Relaxed structures: Ca4MgAg

The amount of In in Ca4MgAg was varied, by putting it in place of one Mg atom in cells of 54 and 24 atoms. In each cell the atoms and the lattice relaxed.

Ca4MgAg (P4/mmm), relaxed in r2SCAN:
{"group": "P4/mmm", "cell": {"a": 3.792, "c": 13.756}, "sites": [["Ag", "1d", 0.5, 0.5, 0.5], ["Ca", "2g", 0, 0, 0.3709], ["Ca", "2h", 0.5, 0.5, 0.1547], ["Mg", "1a", 0, 0, 0]]}

Ca4MgAg (P4/mmm), relaxed in PBEsol:
{"group": "P4/mmm", "cell": {"a": 3.742, "c": 13.49}, "sites": [["Ag", "1d", 0.5, 0.5, 0.5], ["Ca", "2g", 0, 0, 0.3703], ["Ca", "2h", 0.5, 0.5, 0.1558], ["Mg", "1a", 0, 0, 0]]}

Ca4MgAg (P4/mmm), relaxed in r2SCAN+D3(BJ):
{"group": "P4/mmm", "cell": {"a": 3.758, "c": 13.634}, "sites": [["Ag", "1d", 0.5, 0.5, 0.5], ["Ca", "2g", 0, 0, 0.3704], ["Ca", "2h", 0.5, 0.5, 0.1555], ["Mg", "1a", 0, 0, 0]]}

Ca4MgAg (P4/mmm), relaxed in HSE06:
{"group": "P4/mmm", "cell": {"a": 3.842, "c": 13.77}, "sites": [["Ag", "1d", 0.5, 0.5, 0.5], ["Ca", "2g", 0, 0, 0.3683], ["Ca", "2h", 0.5, 0.5, 0.1532], ["Mg", "1a", 0, 0, 0]]}

In substituting for Mg in Ca4MgAg (P4/mmm), 11.1% In, relaxed in r2SCAN:
{"group": "P4/mmm", "cell": {"a": 11.361, "c": 13.732}, "sites": [["Ag", "1d", 0.5, 0.5, 0.5], ["Ag", "4k", 0.1661, 0.1661, 0.5], ["Ag", "4o", 0.1657, 0.5, 0.5], ["Ca", "2g", 0, 0, 0.3706], ["Ca", "2h", 0.5, 0.5, 0.157], ["Ca", "8r", 0.1643, 0.1643, 0.1489], ["Ca", "8r", 0.3328, 0.3328, 0.3708], ["Ca", "8s", 0, 0.3325, 0.37], ["Ca", "8t", 0.168, 0.5, 0.1561], ["In", "1a", 0, 0, 0], ["Mg", "4j", 0.3357, 0.3357, 0], ["Mg", "4l", 0, 0.3402, 0]]}

In substituting for Mg in Ca4MgAg (P4/mmm), 11.1% In, relaxed in PBEsol:
{"group": "P4/mmm", "cell": {"a": 11.203, "c": 13.511}, "sites": [["Ag", "1d", 0.5, 0.5, 0.5], ["Ag", "4k", 0.1661, 0.1661, 0.5], ["Ag", "4o", 0.1658, 0.5, 0.5], ["Ca", "2g", 0, 0, 0.3704], ["Ca", "2h", 0.5, 0.5, 0.1591], ["Ca", "8r", 0.1642, 0.1642, 0.1512], ["Ca", "8r", 0.3328, 0.3328, 0.3708], ["Ca", "8s", 0, 0.3326, 0.37], ["Ca", "8t", 0.1676, 0.5, 0.1577], ["In", "1a", 0, 0, 0], ["Mg", "4j", 0.3356, 0.3356, 0], ["Mg", "4l", 0, 0.3384, 0]]}

In substituting for Mg in Ca4MgAg (P4/mmm), 11.1% In, relaxed in r2SCAN+D3(BJ):
{"group": "P4/mmm", "cell": {"a": 11.262, "c": 13.604}, "sites": [["Ag", "1d", 0.5, 0.5, 0.5], ["Ag", "4k", 0.1661, 0.1661, 0.5], ["Ag", "4o", 0.1656, 0.5, 0.5], ["Ca", "2g", 0, 0, 0.3699], ["Ca", "2h", 0.5, 0.5, 0.1577], ["Ca", "8r", 0.1644, 0.1644, 0.1498], ["Ca", "8r", 0.3328, 0.3328, 0.3702], ["Ca", "8s", 0, 0.3325, 0.3694], ["Ca", "8t", 0.1679, 0.5, 0.1566], ["In", "1a", 0, 0, 0], ["Mg", "4j", 0.3357, 0.3357, 0], ["Mg", "4l", 0, 0.3396, 0]]}

In substituting for Mg in Ca4MgAg (P4/mmm), 11.1% In, relaxed in HSE06:
{"group": "P4/mmm", "cell": {"a": 11.494, "c": 13.79}, "sites": [["Ag", "1d", 0.5, 0.5, 0.5], ["Ag", "4k", 0.1662, 0.1662, 0.5], ["Ag", "4o", 0.1661, 0.5, 0.5], ["Ca", "2g", 0, 0, 0.3676], ["Ca", "2h", 0.5, 0.5, 0.1551], ["Ca", "8r", 0.1646, 0.1646, 0.1484], ["Ca", "8r", 0.333, 0.333, 0.3675], ["Ca", "8s", 0, 0.3327, 0.3669], ["Ca", "8t", 0.1678, 0.5, 0.1543], ["In", "1a", 0, 0, 0], ["Mg", "4j", 0.3356, 0.3356, 0], ["Mg", "4l", 0, 0.3384, 0]]}

In substituting for Mg in Ca4MgAg (P4/mmm), 25% In, relaxed in r2SCAN:
{"group": "I4/mmm", "cell": {"a": 7.591, "c": 27.184}, "sites": [["Ag", "8f", 0.25, 0.25, 0.25], ["Ca", "4e", 0, 0, 0.1863], ["Ca", "4e", 0, 0, 0.3166], ["Ca", "8g", 0, 0.5, 0.1845], ["Ca", "16m", 0.2452, 0.2452, 0.0748], ["In", "2a", 0, 0, 0], ["Mg", "2b", 0, 0, 0.5], ["Mg", "4c", 0, 0.5, 0]]}

In substituting for Mg in Ca4MgAg (P4/mmm), 25% In, relaxed in PBEsol:
{"group": "I4/mmm", "cell": {"a": 7.485, "c": 26.731}, "sites": [["Ag", "8f", 0.25, 0.25, 0.25], ["Ca", "4e", 0, 0, 0.1858], ["Ca", "4e", 0, 0, 0.3166], ["Ca", "8g", 0, 0.5, 0.1844], ["Ca", "16m", 0.2452, 0.2452, 0.0756], ["In", "2a", 0, 0, 0], ["Mg", "2b", 0, 0, 0.5], ["Mg", "4c", 0, 0.5, 0]]}

In substituting for Mg in Ca4MgAg (P4/mmm), 25% In, relaxed in r2SCAN+D3(BJ):
{"group": "I4/mmm", "cell": {"a": 7.528, "c": 26.916}, "sites": [["Ag", "8f", 0.25, 0.25, 0.25], ["Ca", "4e", 0, 0, 0.186], ["Ca", "4e", 0, 0, 0.3169], ["Ca", "8g", 0, 0.5, 0.1843], ["Ca", "16m", 0.2454, 0.2454, 0.0752], ["In", "2a", 0, 0, 0], ["Mg", "2b", 0, 0, 0.5], ["Mg", "4c", 0, 0.5, 0]]}

In substituting for Mg in Ca4MgAg (P4/mmm), 25% In, relaxed in HSE06:
{"group": "I4/mmm", "cell": {"a": 7.676, "c": 27.295}, "sites": [["Ag", "8f", 0.25, 0.25, 0.25], ["Ca", "4e", 0, 0, 0.185], ["Ca", "4e", 0, 0, 0.3177], ["Ca", "8g", 0, 0.5, 0.1833], ["Ca", "16m", 0.2455, 0.2455, 0.0743], ["In", "2a", 0, 0, 0], ["Mg", "2b", 0, 0, 0.5], ["Mg", "4c", 0, 0.5, 0]]}
